Crystal record: LaAuZn3 (I4mm)

This crystal was built from SrAuZn3 (I4mm) by replacing Sr by La.

The geometry is from r2SCAN (our DFT code, 500 eV cutoff) under symmetry constraints. Values from the hybrid HSE06 (our DFT code) follow a separate relaxation.

Computing times, on virtual CPUs of a shared AMD EPYC server
Method | k-points | One run
r2SCAN (our DFT code) | 9×9×9 | 61 s on 1 CPU
r2SCAN+SOC (our DFT code) | 9×9×9 | 2.1 min on 1 CPU
HSE06 (our DFT code) | 7×7×7 | 68 s on 4 CPUs
One run is the wall time to compute the 5-atom cell from scratch, at fixed geometry with those k-points, plus any analysis of its bands, orbitals and charges, which differs between methods.

The plasma energy is the unscreened one, from the bands' slopes on the Fermi surface, which was sampled on a fine grid of its own, and not on the k-mesh. It is not the plasmon's energy, which is shifted by transitions between bands. Among metals that have been measured, Drude fits to optical data mostly come within 10% of such values for simple and noble metals. They are up to about 40% lower for transition metals and their compounds, and lower still for strongly correlated ones. The mean over directions is a root mean square. Spin-orbit coupling can matter with Au: in tests on metals with 5d elements, it lowered the plasma energy by 5% typically and 17% at most. The product ρλ of resistivity and mean free path follows from the Fermi surface alone, which was sampled on a fine grid of its own, and not on the k-mesh. It assumes one mean free path λ for all electrons, and gives neither ρ nor λ by itself. The smaller it is, the less resistivity a thin film's or wire's surfaces add. As a guide to real films it is rough: among metals that have been measured, fits to resistivity against thickness match it for some, and are larger for most, at times tenfold. The mean over directions is a harmonic one, and can be far from the value in any one direction: here the values in the basal plane and along c differ by a factor of up to 1.7. Spin-orbit coupling can matter with Au: in tests on W and Pt, it raised ρλ by 10 to 25%. HSE06 tends to make a metal's bands too wide and its moments too large, so a GGA is often nearer to measurement.

The crystal is tetragonal (I4mm). Its primitive cell in POSCAR format:
LaAuZn3
1.0
0 -4.2602 0
-4.2602 0 0
2.1301 -2.1301 -5.5325
Zn La Au
3 1 1
Direct
0.6221 0.3779 0.7558
0.7464 0.7536 0.5072
0.2464 0.2536 0.5072
0.0022 0.9978 0.9957
0.3877 0.6123 0.2246

Method | Formation energy (eV/atom) | Volume per atom (Å³) | Drude plasma energy (mean over directions), in eV | Resistivity times mean free path, ρλ (mean over directions), in 10⁻¹⁶ Ω m²
r2SCAN | −0.495 | 20.08 | 5.32 | 10.3
HSE06 | −0.466 | 20.62 | n/a | n/a

It has no band gap in r2SCAN. It has none in HSE06 either. VdW-DF2 in the program VASP disagrees on the volume per atom, giving 22.83 Å³.

At 0 K, the machine-learned potential PET-OMAD-S finds almost no stiffness against one strain.